Relaxed structures: MgZnO2

One point defect at a time was put into MgZnO2: O vacancy (next to 3 Mg and 1 Zn); Zn-on-Mg antisite; Zn vacancy. The perfect cell has 36 atoms. Its lattice was held, and the atoms relaxed.

A neutral O vacancy (next to 3 Mg and 1 Zn) in MgZnO2 (P3m1), 36-atom cell, relaxed in PBEsol (VASP):
{"group": "R3m", "cell": {"a": 9.802, "c": 15.39}, "sites": [["Mg", "9b", 0.22, 0.11, 0.9999], ["Mg", "9b", 0.2206, 0.4411, 0.3384], ["Mg", "9b", 0.2218, 0.1109, 0.3362], ["O", "3a", 0, 0, 0.0383], ["O", "3a", 0, 0, 0.3736], ["O", "9b", 0.2182, 0.1091, 0.8703], ["O", "9b", 0.2213, 0.1107, 0.2074], ["O", "9b", 0.2222, 0.1111, 0.5426], ["O", "18c", 0.0003, 0.3319, 0.0383], ["Zn", "3a", 0, 0, 0.1662], ["Zn", "3a", 0, 0, 0.5022], ["Zn", "3a", 0, 0, 0.8135], ["Zn", "18c", 0.0002, 0.3344, 0.5009]]}

A neutral Zn-on-Mg antisite in MgZnO2 (P3m1), 36-atom cell, relaxed in PBEsol (VASP):
{"group": "R3m", "cell": {"a": 9.802, "c": 15.39}, "sites": [["Mg", "3a", 0, 0, 0.2256], ["Mg", "3a", 0, 0, 0.5574], ["Mg", "18c", 0.0008, 0.3335, 0.5576], ["O", "3a", 0, 0, 0.0968], ["O", "3a", 0, 0, 0.428], ["O", "3a", 0, 0, 0.7605], ["O", "9b", 0.1104, 0.5552, 0.9267], ["O", "9b", 0.1107, 0.5554, 0.5941], ["O", "9b", 0.111, 0.2219, 0.5933], ["O", "18c", 0.0002, 0.3334, 0.7618], ["Zn", "3a", 0, 0, 0.8905], ["Zn", "9b", 0.1104, 0.2209, 0.0562], ["Zn", "9b", 0.1105, 0.5552, 0.3887], ["Zn", "9b", 0.1107, 0.5553, 0.0554]]}
